Computed properties of Ti3Fe (Immm)

This crystal was derived from Ti3Ru (Immm) by replacing Ru by Fe.

How was it computed?
Structure relaxed by r2SCAN in our DFT code. Also run on that structure: RPA@r2SCAN (VASP). Relaxed separately: the hybrid HSE06 (our DFT code) and PBEsol (our DFT code).

Computing times, on virtual CPUs of a shared AMD EPYC server
Method | k-points | One run
r2SCAN (our DFT code) | 12×12×12 | 59 s on 1 CPU
PBEsol (our DFT code) | 12×12×12 | 49 s on 1 CPU
r2SCAN+rVV10 (our DFT code) | 12×12×12 | 46 s on 1 CPU
HSEsol (our DFT code) | 10×10×10 | 59 s on 6 CPUs
HSE06 (our DFT code) | 10×10×10 | 62 s on 6 CPUs
RPA@r2SCAN (VASP) | n/a | not given
One run is the wall time to compute the 4-atom cell from scratch, at fixed geometry with those k-points, plus any analysis of its bands, orbitals and charges, which differs between methods. The RPA's time for a cell covers about twenty starts of its program, on the primitive cell and several k-meshes, which count as one run.

The properties listed below are for a state with no moment on Fe. The RPA's numerical error is about 5 meV per atom in a crystal with a clear gap and 15 in one without, or at times three times that, so it doesn't resolve smaller differences. Its formation energies count from magnetic elements whose own energies can be 0.1 to 0.2 eV per atom off. The Fermi velocity is from interpolated bands, which at times puts it 10 to 20% too low. HSE06 tends to make a metal's bands too wide and its moments too large, so a GGA is often nearer to measurement. The density of states is a broadened average over interpolated bands, and can be 20% or more from the value at the Fermi level itself.

What does the calculation predict?
Property | r2SCAN | HSE06 | PBEsol | RPA@r2SCAN
Formation energy (eV/atom) | −0.080 | 0.060 | −0.214 | −0.123
Volume per atom (Å³) | 14.82 | 14.78 | 14.38 | n/a
Bulk modulus (GPa) | n/a | n/a | 147 | n/a
Density of states at E_F (states/eV per atom) | 0.97 | 0.71 | 1.07 | n/a
Shear modulus (GPa) | n/a | n/a | 69 | n/a
Debye temperature from elasticity (K) | n/a | n/a | 473 | n/a
Highest phonon at Γ (cm⁻¹) | 288 | 305 | 297 | n/a
Mean Fermi velocity (10⁵ m/s) | 2.4 | 2.7 | 2.4 | n/a

It has no band gap in r2SCAN, and the states at the Fermi level are mainly Ti d. It has none in HSEsol or HSE06 either.

What is known of its stability?
At 0 K, r2SCAN finds no imaginary vibration at the zone centre.

Where are the atoms?
The crystal is orthorhombic, Immm (No. 71), with a = 3.016 Å, b = 4.412 Å, c = 8.912 Å. Its sites are Ti 2a (0, 0, 0), 4j (0, 1/2, 0.220); Fe 2c (0, 0, 1/2).